Relaxed structures: Ga2S2Te

In Ga2S2Te, a fraction x of the Ga atoms was replaced by In. Every composition used one cell of 10 atoms with 4 of these sites, and the atoms and the lattice relaxed.

Ga2S2Te (I41md), relaxed in optPBE-vdW (VASP):
{"group": "I4_1md", "cell": {"a": 7.21, "c": 10.283}, "sites": [["Ga", "8b", 0, 0.2227, 0.7501], ["S", "8b", 0, 0.2587, 0.9751], ["Te", "4a", 0, 0, 0.338]]}

Ga2S2Te (I41md), relaxed in AM05 (SIESTA):
{"group": "I4_1md", "cell": {"a": 7.144, "c": 10.229}, "sites": [["Ga", "8b", 0, 0.2222, 0.7498], ["S", "8b", 0, 0.2577, 0.975], ["Te", "4a", 0, 0, 0.3389]]}

InGa3S4Te2 (Cm), relaxed in PBEsol (our DFT code):
{"group": "Cm", "cell": {"a": 12.333, "b": 7.098, "c": 7.307, "beta": 123.53}, "sites": [["Ga", "2a", 0.0021, 0, 0.2207], ["Ga", "4b", 0.2464, 0.28, 0.2556], ["In", "2a", 0.0055, 0, 0.7681], ["S", "2a", 0.2649, 0.5, 0.5094], ["S", "2a", 0.2805, 0.5, 0.0523], ["S", "4b", 0.0252, 0.2484, 0.0352], ["Te", "2a", 0.1725, 0, 0.6367], ["Te", "2a", 0.4045, 0, 0.4043]]}

InGa3S4Te2 (Cm), relaxed in optPBE-vdW (VASP):
{"group": "Cm", "cell": {"a": 12.591, "b": 7.238, "c": 7.455, "beta": 123.84}, "sites": [["Ga", "2a", 0.0021, 0, 0.2218], ["Ga", "4b", 0.2465, 0.2798, 0.254], ["In", "2a", 0.0051, 0, 0.7689], ["S", "2a", 0.2653, 0.5, 0.5065], ["S", "2a", 0.2804, 0.5, 0.0519], ["S", "4b", 0.0257, 0.2468, 0.0366], ["Te", "2a", 0.1715, 0, 0.6394], ["Te", "2a", 0.4045, 0, 0.4036]]}

InGaS2Te (Cc), relaxed in PBEsol (our DFT code):
{"group": "Cc", "cell": {"a": 10.436, "b": 10.297, "c": 7.115, "beta": 132.63}, "sites": [["Ga", "4a", 0.266, 0.4793, 0.504], ["In", "4a", 0.4825, 0.2485, 0.496], ["S", "4a", 0.2276, 0.2544, 0.4677], ["S", "4a", 0.4559, 0.4947, 0.4371], ["Te", "4a", 0.4814, 0.1071, 0.172]]}

InGaS2Te (Cc), relaxed in optPBE-vdW (VASP):
{"group": "Cc", "cell": {"a": 10.607, "b": 10.534, "c": 7.277, "beta": 133.06}, "sites": [["Ga", "4a", 0.2657, 0.4804, 0.5035], ["In", "4a", 0.484, 0.2514, 0.4961], ["S", "4a", 0.2286, 0.2568, 0.4673], ["S", "4a", 0.4562, 0.496, 0.4377], ["Te", "4a", 0.4789, 0.1092, 0.1721]]}

InGaS2Te (Cc), relaxed in AM05 (SIESTA):
{"group": "Cc", "cell": {"a": 10.552, "b": 10.427, "c": 7.196, "beta": 132.5}, "sites": [["Ga", "4a", 0.2652, 0.4796, 0.5024], ["In", "4a", 0.4832, 0.2504, 0.4968], ["S", "4a", 0.2279, 0.2554, 0.4664], ["S", "4a", 0.4544, 0.4951, 0.4349], ["Te", "4a", 0.4827, 0.1077, 0.1763]]}

In3GaS4Te2 (Cm), relaxed in PBEsol (our DFT code):
{"group": "Cm", "cell": {"a": 12.65, "b": 7.518, "c": 7.354, "beta": 122.18}, "sites": [["Ga", "2a", 0.2444, 0, 0.9569], ["In", "2a", 0.2487, 0, 0.5153], ["In", "4b", 0.003, 0.231, 0.0148], ["S", "2a", 0.0178, 0, 0.2773], ["S", "2a", 0.0327, 0, 0.7939], ["S", "4b", 0.2729, 0.2366, 0.7814], ["Te", "2a", 0.1732, 0.5, 0.1719], ["Te", "2a", 0.4045, 0, 0.3655]]}

In3GaS4Te2 (Cm), relaxed in optPBE-vdW (VASP):
{"group": "Cm", "cell": {"a": 12.918, "b": 7.665, "c": 7.494, "beta": 122.78}, "sites": [["Ga", "2a", 0.245, 0, 0.9591], ["In", "2a", 0.2484, 0, 0.5163], ["In", "4b", 0.003, 0.2309, 0.0118], ["S", "2a", 0.0177, 0, 0.2734], ["S", "2a", 0.0327, 0, 0.7921], ["S", "4b", 0.2723, 0.2357, 0.7822], ["Te", "2a", 0.1734, 0.5, 0.1723], ["Te", "2a", 0.4055, 0, 0.372]]}

In2S2Te (I41md), relaxed in optPBE-vdW (VASP):
{"group": "I4_1md", "cell": {"a": 7.678, "c": 11.088}, "sites": [["In", "8b", 0, 0.2286, 0.7504], ["S", "8b", 0, 0.2567, 0.9763], ["Te", "4a", 0, 0, 0.3349]]}

In2S2Te (I41md), relaxed in AM05 (SIESTA):
{"group": "I4_1md", "cell": {"a": 7.646, "c": 11.11}, "sites": [["In", "8b", 0, 0.2276, 0.7502], ["S", "8b", 0, 0.2581, 0.9744], ["Te", "4a", 0, 0, 0.3392]]}
